Relaxed structures: ZnO

In ZnO, every Zn atom was replaced by Mg, Cu or Cd. Each began in the structure of ZnO, and the atoms and the lattice relaxed within its symmetry.

ZnO (P63mc), relaxed in PBE (CP2K):
{"group": "P6_3mc", "cell": {"a": 3.293, "c": 5.318}, "sites": [["O", "2b", "1/3", "2/3", 0.3796], ["Zn", "2b", "1/3", "2/3", 0.0007]]}

CuO (P63mc), relaxed in PBEsol (VASP):
{"group": "P6_3mc", "cell": {"a": 3.084, "c": 5.35}, "sites": [["Cu", "2b", "1/3", "2/3", 0.0128], ["O", "2b", "1/3", "2/3", 0.3675]]}

CuO (P63mc), relaxed in r2SCAN (VASP):
{"group": "P6_3mc", "cell": {"a": 3.1, "c": 5.346}, "sites": [["Cu", "2b", "1/3", "2/3", 0.0118], ["O", "2b", "1/3", "2/3", 0.3685]]}

CuO (P63mc), relaxed in PBE (CP2K):
{"group": "P6_3mc", "cell": {"a": 3.172, "c": 5.417}, "sites": [["Cu", "2b", "1/3", "2/3", 0.0098], ["O", "2b", "1/3", "2/3", 0.3705]]}

CdO (P63mc), relaxed in PBE (CP2K):
{"group": "P6_3mc", "cell": {"a": 3.689, "c": 5.84}, "sites": [["Cd", "2b", "1/3", "2/3", 0.9977], ["O", "2b", "1/3", "2/3", 0.3826]]}
